Relaxed structures: AuCu3

The amount of Pt in AuCu3 was varied, by putting it in place of one Au atom in cells of 36 and 16 atoms. In each cell the atoms and the lattice relaxed.

Pt substituting for Au in AuCu3 (P-6m2), 11.1% Pt, relaxed in PBEsol (VASP):
{"group": "P-6m2", "cell": {"a": 8.055, "c": 8.382}, "sites": [["Au", "1d", "1/3", "2/3", 0.5], ["Au", "1f", "2/3", "1/3", 0.5], ["Au", "6m", 0, 0.3326, 0.5], ["Cu", "1a", 0, 0, 0], ["Cu", "1c", "1/3", "2/3", 0], ["Cu", "1e", "2/3", "1/3", 0], ["Cu", "6l", 0.0015, 0.333, 0], ["Cu", "6n", 0.1093, 0.2186, 0.2346], ["Cu", "6n", 0.1107, 0.5554, 0.2324], ["Cu", "6n", 0.4449, 0.2225, 0.2318], ["Pt", "1b", 0, 0, 0.5]]}

Pt substituting for Au in AuCu3 (P-6m2), 25% Pt, relaxed in PBEsol (VASP):
{"group": "P-6m2", "cell": {"a": 5.361, "c": 8.365}, "sites": [["Au", "3k", 0.3333, 0.1666, 0.5], ["Cu", "1c", "1/3", "2/3", 0], ["Cu", "2g", 0, 0, 0.2314], ["Cu", "3j", 0.3366, 0.1683, 0], ["Cu", "6n", 0.0048, 0.5024, 0.2351], ["Pt", "1d", "1/3", "2/3", 0.5]]}
